Relaxed structures: SrCaSn2O6

In SrCaSn2O6, every Sn atom was replaced by Zr or Hf. Each began in the structure of SrCaSn2O6, and the atoms and the lattice relaxed within its symmetry.

SrCaZr2O6 (Imm2), relaxed in LDA (VASP):
{"group": "Imm2", "cell": {"a": 5.724, "b": 7.987, "c": 5.697}, "sites": [["Ca", "2a", 0, 0, 0.9732], ["O", "2a", 0, 0, 0.3826], ["O", "2b", 0, 0.5, 0.5913], ["O", "8e", 0.2406, 0.1913, 0.7606], ["Sr", "2b", 0, 0.5, 0.013], ["Zr", "4d", 0, 0.2497, 0.4988]]}
